Crystal record: SrAu2ZnSn (I-4m2)

The starting structure is a calculated one from the Alexandria database (agm005020845).

How was it computed?
Our DFT code relaxed the cell in r2SCAN, with our DFT code's soft PAW datasets, plane waves to 500 eV, Gaussian smearing of 0.1 eV. A copy was also relaxed with PBEsol (our DFT code) and the machine-learned potential PET-OMAD-S.

Computing times, on virtual CPUs of a shared AMD EPYC server
Method | k-points | One run
r2SCAN (our DFT code) | 8×8×8 | 68 s on 1 CPU
r2SCAN (VASP) | 8×8×8 | not given
PBEsol (our DFT code) | 8×8×8 | 41 s on 1 CPU
r2SCAN+SOC (our DFT code) | 8×8×8 | 1.9 min on 1 CPU
HSE06 (our DFT code) | 8×8×8 | 93 s on 8 CPUs
HISS (our DFT code) | 8×8×8 | 56 s on 8 CPUs
PET-OMAD-S | n/a | under 1 s on 1 CPU
One run is the wall time to compute the 5-atom cell from scratch, at fixed geometry with those k-points, plus any analysis of its bands, orbitals and charges, which differs between methods.

The density of states is a broadened average over interpolated bands, and can be 20% or more from the value at the Fermi level itself.

Where are the atoms?
{"space_group": "I-4m2 (No. 119)", "abc_angstrom": [4.471, 4.471, 11.631], "angles": [90, 90, 90], "sites": [["Zn", "2d", 0.5, 0, 0.25], ["Sr", "2a", 0, 0, 0], ["Sn", "2c", 0, 0.5, 0.25], ["Au", "4e", 0, 0, 0.3818]]}

What is known of its stability?
At 0 K, PBEsol finds no imaginary vibration at the zone centre.

What does the calculation predict?
Property | Method and value
Formation energy (eV/atom) | r2SCAN gives −0.553, PBEsol gives −0.523, PET-OMAD-S gives −0.518
Volume per atom (Å³) | r2SCAN gives 23.25, PBEsol gives 22.67, PET-OMAD-S gives 22.56
Bulk modulus (GPa) | PBEsol gives 73, PET-OMAD-S gives 69
Density of states at E_F (states/eV per atom) | r2SCAN gives 0.46, PBEsol gives 0.50
Shear modulus (GPa) | PBEsol gives 16, PET-OMAD-S gives 16
Debye temperature from elasticity (K) | PBEsol gives 153, PET-OMAD-S gives 154
Highest phonon at Γ (cm⁻¹) | PBEsol gives 155, PET-OMAD-S gives 158

It has no band gap in r2SCAN. It has none in HSE06 or HISS either.